Relaxed structures: RuSi

A uniaxial stress strained RuSi along [110]. Positive strain is tensile. The atoms and the rest of the lattice relaxed, so that the only stress is the imposed one.

RuSi (Pm-3m), -1.5% uniaxial strain along [110], relaxed in PBEsol (our DFT code):
{"group": "Cmmm", "cell": {"a": 4.053, "b": 4.154, "c": 2.915}, "sites": [["Ru", "2a", 0, 0, 0], ["Si", "2c", 0, 0.5, 0.5]]}

RuSi (Pm-3m), -1.5% uniaxial strain along [110], relaxed in PBE (Quantum ESPRESSO):
{"group": "Cmmm", "cell": {"a": 4.089, "b": 4.19, "c": 2.941}, "sites": [["Ru", "2a", 0, 0, 0], ["Si", "2c", 0, 0.5, 0.5]]}

RuSi (Pm-3m), -0.75% uniaxial strain along [110], relaxed in PBEsol (our DFT code):
{"group": "Cmmm", "cell": {"a": 4.084, "b": 4.135, "c": 2.912}, "sites": [["Ru", "2a", 0, 0, 0], ["Si", "2c", 0, 0.5, 0.5]]}

RuSi (Pm-3m), -0.75% uniaxial strain along [110], relaxed in PBE (Quantum ESPRESSO):
{"group": "Cmmm", "cell": {"a": 4.12, "b": 4.171, "c": 2.938}, "sites": [["Ru", "2a", 0, 0, 0], ["Si", "2c", 0, 0.5, 0.5]]}

RuSi (Pm-3m), +0.75% uniaxial strain along [110], relaxed in PBEsol (our DFT code):
{"group": "Cmmm", "cell": {"a": 4.095, "b": 4.146, "c": 2.908}, "sites": [["Ru", "2a", 0, 0, 0], ["Si", "2c", 0, 0.5, 0.5]]}

RuSi (Pm-3m), +0.75% uniaxial strain along [110], relaxed in PBE (Quantum ESPRESSO):
{"group": "Cmmm", "cell": {"a": 4.132, "b": 4.182, "c": 2.933}, "sites": [["Ru", "2a", 0, 0, 0], ["Si", "2c", 0, 0.5, 0.5]]}

RuSi (Pm-3m), +1.5% uniaxial strain along [110], relaxed in PBEsol (our DFT code):
{"group": "Cmmm", "cell": {"a": 4.077, "b": 4.177, "c": 2.906}, "sites": [["Ru", "2a", 0, 0, 0], ["Si", "2c", 0, 0.5, 0.5]]}

RuSi (Pm-3m), +1.5% uniaxial strain along [110], relaxed in PBE (Quantum ESPRESSO):
{"group": "Cmmm", "cell": {"a": 4.114, "b": 4.214, "c": 2.932}, "sites": [["Ru", "2a", 0, 0, 0], ["Si", "2c", 0, 0.5, 0.5]]}

RuSi (Pm-3m), +1.5% uniaxial strain along [110], relaxed in r2SCAN (our DFT code):
{"group": "Cmmm", "cell": {"a": 4.082, "b": 4.18, "c": 2.909}, "sites": [["Ru", "2a", 0, 0, 0], ["Si", "2c", 0, 0.5, 0.5]]}

RuSi (Pm-3m), +1.5% uniaxial strain along [110], other dimensions held, relaxed in PBEsol (our DFT code):
{"group": "Cmmm", "cell": {"a": 4.115, "b": 4.177, "c": 2.91}, "sites": [["Ru", "2a", 0, 0, 0], ["Si", "2c", 0, 0.5, 0.5]]}

RuSi (Pm-3m), +1.5% uniaxial strain along [110], other dimensions held, relaxed in PBE (Quantum ESPRESSO):
{"group": "Cmmm", "cell": {"a": 4.151, "b": 4.214, "c": 2.935}, "sites": [["Ru", "2a", 0, 0, 0], ["Si", "2c", 0, 0.5, 0.5]]}
